Relaxed structures: CsGaS2

One point defect at a time was put into CsGaS2: S vacancy; Ga vacancy; Cs vacancy. The perfect cell has 32 atoms. Its lattice was held, and the atoms relaxed.

CsGaS2 (C2/c), relaxed in PBEsol (GPAW):
{"group": "C2/c", "cell": {"a": 7.421, "b": 12.025, "c": 5.919, "beta": 113.23}, "sites": [["Cs", "4e", 0, 0.3578, 0.25], ["Ga", "4e", 0, 0.004, 0.75], ["S", "8f", 0.1847, 0.1031, 0.0977]]}

A neutral S vacancy in CsGaS2 (C2/c), 32-atom cell, relaxed in r2SCAN (VASP):
31
Lattice="6.0642 -6.1639 -5.4455 -6.0642 -6.1639 5.4455 -2.8566 0 -10.9101" pbc="T T T"
Ga 2.685 -6.11 -15.001
S 0.991 -7.374 -14.107
Ga 1.497 -6.171 -12.223
S -0.182 -4.893 -11.339
S -1.649 -1.172 -10.439
S 2.013 -7.354 -10.322
Cs -3.42 -4.384 -9.6
Ga 0.301 -6.1 -9.45
S -1.411 -7.374 -8.621
S -2.851 -11.096 -7.656
S 0.781 -4.945 -7.533
Cs -4.626 -7.945 -7.041
Cs 2.896 -7.987 -6.755
Ga -0.94 -6.234 -6.678
Cs -0.989 -1.857 -6.712
S -2.694 -5.053 -5.813
S -0.427 -7.431 -4.8
Cs -1.965 -10.584 -4.079
Cs -5.794 -4.318 -4.134
Cs 1.698 -4.415 -4.037
Ga -2.108 -6.138 -3.838
S 0.06 -1.213 -3.305
S -1.261 -4.747 -2.117
Ga -3.072 -6.197 -1.618
Cs 0.624 -7.887 -1.339
S -4.887 -5.037 -0.742
S -1.066 -11.096 -0.531
S -2.647 -7.442 0.299
Ga -4.317 -6.149 1.176
S -3.769 -4.923 3.053
Ga -5.431 -6.181 4.007

A neutral S vacancy in CsGaS2 (C2/c), 32-atom cell, relaxed in PBEsol (GPAW):
31
Lattice="6.0289 -6.0124 -5.4567 -6.0289 -6.0124 5.4567 -2.7841 0 -10.8704" pbc="T T T"
Ga 2.725 -5.95 -14.973
S 1.015 -7.235 -14.095
Ga 1.538 -6.027 -12.199
S -0.16 -4.728 -11.334
S -1.562 -1.184 -10.388
S 2.063 -7.214 -10.282
Cs -3.353 -4.299 -9.588
Ga 0.333 -5.938 -9.431
S -1.392 -7.239 -8.619
S -2.756 -10.783 -7.603
S 0.825 -4.784 -7.496
Cs -4.559 -7.729 -7.036
Cs 2.897 -7.768 -6.748
Ga -0.906 -6.099 -6.662
Cs -0.972 -1.799 -6.674
S -2.68 -4.907 -5.807
S -0.368 -7.291 -4.766
Cs -1.931 -10.35 -4.056
Cs -5.706 -4.247 -4.087
Cs 1.681 -4.337 -4.032
Ga -2.063 -5.981 -3.82
S 0.044 -1.227 -3.319
S -1.205 -4.58 -2.087
Ga -3.03 -6.044 -1.591
Cs 0.619 -7.672 -1.34
S -4.866 -4.873 -0.739
S -1.087 -10.783 -0.546
S -2.59 -7.296 0.335
Ga -4.282 -5.987 1.195
S -3.723 -4.756 3.082
Ga -5.4 -6.038 4.02

A neutral Ga vacancy in CsGaS2 (C2/c), 32-atom cell, spin-polarized, relaxed in r2SCAN (VASP):
31
Lattice="6.0642 -6.1639 -5.4455 -6.0642 -6.1639 5.4455 -2.8566 0 -10.9101" pbc="T T T"
Ga 2.505 -6.132 -14.922
S 0.841 -7.39 -13.95
Ga 1.32 -6.146 -12.065
S -0.458 -5.052 -11.105
S -1.827 -1.219 -10.319
S 2.039 -7.147 -10.14
Cs -3.485 -4.435 -9.286
Ga 0.537 -5.702 -9.118
S -0.917 -7.067 -7.821
S 1.364 -4.122 -7.779
S -3.12 -11.006 -7.626
Cs 3.033 -8.18 -6.94
Cs -4.795 -7.93 -6.722
Cs -1.161 -1.875 -6.701
S -3.235 -4.72 -5.864
S -0.419 -7.148 -5.794
Ga -2.128 -6.043 -4.569
Cs -1.674 -10.526 -4.231
Cs 1.751 -4.443 -4.246
Cs -5.972 -4.299 -3.927
S -3.612 -7.634 -3.439
S 0.112 -1.384 -3.246
S -1.308 -5.324 -2.52
Ga -3.046 -6.473 -1.555
Cs 0.616 -8.061 -1.224
S -4.759 -5.179 -0.693
S -1.217 -11.221 -0.527
S -2.509 -7.477 0.452
Ga -4.284 -6.268 1.27
S -3.914 -4.973 3.125
Ga -5.538 -6.283 4.082

A neutral Ga vacancy in CsGaS2 (C2/c), 32-atom cell, spin-polarized, relaxed in PBEsol (GPAW):
31
Lattice="6.0289 -6.0124 -5.4567 -6.0289 -6.0124 5.4567 -2.7841 0 -10.8704" pbc="T T T"
Ga 2.549 -5.982 -14.882
S 0.862 -7.249 -13.924
Ga 1.36 -6.003 -12.025
S -0.429 -4.887 -11.077
S -1.741 -1.241 -10.266
S 2.085 -7.012 -10.086
Cs -3.409 -4.358 -9.231
Ga 0.594 -5.515 -9.076
S -0.899 -6.875 -7.806
S 1.476 -3.921 -7.752
S -3.015 -10.71 -7.559
Cs 3.05 -7.963 -6.944
Cs -4.764 -7.741 -6.681
Cs -1.142 -1.849 -6.661
S -3.255 -4.603 -5.874
S -0.366 -6.989 -5.789
Ga -2.087 -5.904 -4.561
Cs 1.752 -4.362 -4.302
Cs -1.642 -10.292 -4.215
Cs -5.901 -4.209 -3.876
S -3.604 -7.492 -3.441
S 0.103 -1.398 -3.256
S -1.267 -5.158 -2.509
Ga -3.017 -6.319 -1.543
Cs 0.617 -7.833 -1.224
S -4.745 -5.016 -0.694
S -1.225 -10.905 -0.526
S -2.456 -7.329 0.47
Ga -4.247 -6.108 1.282
S -3.868 -4.807 3.148
Ga -5.502 -6.138 4.097

A neutral Cs vacancy in CsGaS2 (C2/c), 32-atom cell, spin-polarized, relaxed in r2SCAN (VASP):
{"group": "C2", "cell": {"a": 16.301, "b": 12.328, "c": 11.278, "beta": 117.25}, "sites": [["Cs", "2a", 0, 0.4584, 0], ["Cs", "4c", 0.1195, 0.6797, 0.3862], ["Cs", "4c", 0.1208, 0.1544, 0.8503], ["Cs", "4c", 0.2415, 0.9582, 0.2498], ["Ga", "2a", 0, 0.8085, 0], ["Ga", "2b", 0, 0.3225, 0.5], ["Ga", "4c", 0.1206, 0.317, 0.3668], ["Ga", "4c", 0.1297, 0.8034, 0.8831], ["Ga", "4c", 0.2455, 0.3161, 0.2408], ["S", "4c", 0.0002, 0.9051, 0.8283], ["S", "4c", 0.0087, 0.4179, 0.6792], ["S", "4c", 0.115, 0.2162, 0.193], ["S", "4c", 0.1288, 0.2217, 0.5452], ["S", "4c", 0.1301, 0.7067, 0.711], ["S", "4c", 0.1309, 0.7077, 0.0581], ["S", "4c", 0.2399, 0.4047, 0.0592], ["S", "4c", 0.2478, 0.4191, 0.4106]]}

A neutral Cs vacancy in CsGaS2 (C2/c), 32-atom cell, spin-polarized, relaxed in PBEsol (GPAW) (doubtful):
{"group": "C2", "cell": {"a": 16.263, "b": 12.025, "c": 11.221, "beta": 117.78}, "sites": [["Cs", "2a", 0, 0.4568, 0], ["Cs", "4c", 0.1185, 0.6824, 0.3876], ["Cs", "4c", 0.121, 0.156, 0.8494], ["Cs", "4c", 0.2394, 0.9559, 0.2485], ["Ga", "2a", 0, 0.8088, 0], ["Ga", "2b", 0, 0.3239, 0.5], ["Ga", "4c", 0.1207, 0.3173, 0.3674], ["Ga", "4c", 0.1302, 0.8019, 0.8835], ["Ga", "4c", 0.2449, 0.3163, 0.2403], ["S", "4c", 0.0009, 0.908, 0.175], ["S", "4c", 0.0106, 0.4222, 0.6829], ["S", "4c", 0.1123, 0.2131, 0.1896], ["S", "4c", 0.13, 0.7014, 0.7093], ["S", "4c", 0.1306, 0.2192, 0.5492], ["S", "4c", 0.1327, 0.7038, 0.0621], ["S", "4c", 0.2377, 0.4076, 0.0551], ["S", "4c", 0.2495, 0.423, 0.4137]]}
